Relaxed structures: Co4Pd

In Co4Pd, the spins of the Co atoms were started parallel, alternating in sign from one plane of Co to the next, or absent. Indices refer to the conventional cell of the ordered crystal (R-3m). On the cubic axes of the simpler crystal in which Co and Pd aren't told apart, (11-20) is of the type {110}. The atoms, the lattice and the sizes of the moments relaxed in each state.

Co4Pd (R-3m), spins ferromagnetic, relaxed in optB88-vdW (SIESTA):
{"group": "R-3m", "cell": {"a": 2.573, "c": 31.094}, "sites": [["Co", "6c", 0, 0, 0.1991], ["Co", "6c", 0, 0, 0.4051], ["Pd", "3a", 0, 0, 0]]}

Co4Pd (R-3m), no spin, relaxed in PBEsol (VASP):
{"group": "R-3m", "cell": {"a": 2.502, "c": 30.248}, "sites": [["Co", "6c", 0, 0, 0.1987], ["Co", "6c", 0, 0, 0.4055], ["Pd", "3a", 0, 0, 0]]}

Co4Pd (R-3m), no spin, relaxed in optB88-vdW (SIESTA):
{"group": "R-3m", "cell": {"a": 2.54, "c": 30.744}, "sites": [["Co", "6c", 0, 0, 0.1987], ["Co", "6c", 0, 0, 0.4057], ["Pd", "3a", 0, 0, 0]]}
